Eu2IrRhGe2 (Pmc21)

The starting structure is that of Ce2IrRhGe2 (Pmc21), with Ce replaced by Eu.

Method
VASP relaxed the atoms and the lattice in PBE+U, with PBE PAW potentials (Ge_d, Rh_pv, Eu, Ir), a 520 eV cutoff, Gaussian smearing of 0.1 eV, U = 6 eV on Eu f and 6×4×4 k-points along the computed cell's own vectors. The spins are collinear and spin–orbit coupling is left out, so no moment has an orbital part. An atom's moment is the part within a sphere round it, so the atoms' moments needn't add up to the cell's. In a test, a search of spin orders like the one below ended with antiparallel spins for three in four known antiferromagnets, and with parallel ones for seven in eight ferromagnets.

Computing times, on virtual CPUs of a shared server
Method | k-points | Work | Runs | Total CPU time
PBE+U (VASP) | 6×4×4 | 1 cell of 12 atoms, relaxed | 7 | 110 h
A total includes any relaxation, mostly from another method's geometry, and further runs for band edges, spin states, other properties or references, whose cells and meshes can differ.

The PBE+U formation energy is against the pure elements, each relaxed by the same method, and has no fitted corrections. In a test on known compounds, such values lay typically 0.05 eV per atom from measured enthalpies, and over 0.18 in one case of ten. It doesn't show whether the crystal is stable against other compounds.

Structure
The crystal is orthorhombic (Pmc21). Its 12-atom cell in POSCAR format:
Eu2IrRhGe2
1.0
4.5383 0 0
0 7.2468 0
0 0 7.5042
Ge Rh Eu Ir
4 2 4 2
Direct
0.5 0.641 0.1888
0.5 0.359 0.6888
0 0.8536 0.8114
0 0.1464 0.3114
0 0.8248 0.1462
0 0.1752 0.6462
0.5 0.928 0.5101
0.5 0.072 0.0101
0 0.5744 0.4906
0 0.4256 0.9906
0.5 0.6737 0.8529
0.5 0.3263 0.3529

Spin moments in μB, in the same order of atoms:
PBE+U: 0.00 0.00 0.01 0.01 −0.02 −0.02 6.72 6.72 6.72 6.72 −0.03 −0.03

Results
Property | Method and value
Net spin moment of the 12-atom cell | PBE+U gives 28.45 μB
Formation energy | PBE+U gives −0.610 eV/atom
Volume | PBE+U gives 20.57 Å³ per atom

In PBE+U the state given has parallel spins, and no gap or one of under 0.1 eV. Its spins started with sizes of 7 μB on Eu. The crystal was first relaxed from a start with parallel spins, and two other patterns of signs were then tried at that geometry. The first state is the one given. The nearest other had antiparallel spins that cancel, and lay 2 meV per atom of Eu above it. So small a difference leaves the true order open. The relaxation kept the symmetry of the atoms and their starting spins. Any distortions of under 0.02 Å were then averaged out.